Relaxed structures: KNiP3O9

In KNiP3O9, every K atom was replaced by Li, Rb or Cs. Each began in the structure of KNiP3O9, and the atoms and the lattice relaxed within its symmetry.

LiNiP3O9 (R3), spin-polarized, relaxed in PBE (Quantum ESPRESSO):
{"group": "R3", "cell": {"a": 10.095, "c": 7.048}, "sites": [["Li", "3a", 0, 0, 0.648], ["Ni", "3a", 0, 0, 0.0079], ["O", "9b", 0.0536, 0.7032, 0.0657], ["O", "9b", 0.0721, 0.891, 0.8088], ["O", "9b", 0.1942, 0.0686, 0.1599], ["P", "9b", 0.1052, 0.7637, 0.8517]]}

RbNiP3O9 (R3), held on the lattice of KNiP3O9, spin-polarized, relaxed in PBE (Quantum ESPRESSO):
{"group": "R3", "cell": {"a": 10.214, "c": 7.096}, "sites": [["Ni", "3a", 0, 0, 0.0015], ["O", "9b", 0.05, 0.6949, 0.0742], ["O", "9b", 0.0805, 0.8931, 0.8283], ["O", "9b", 0.1894, 0.0752, 0.1697], ["P", "9b", 0.1036, 0.7613, 0.8634], ["Rb", "3a", 0, 0, 0.506]]}
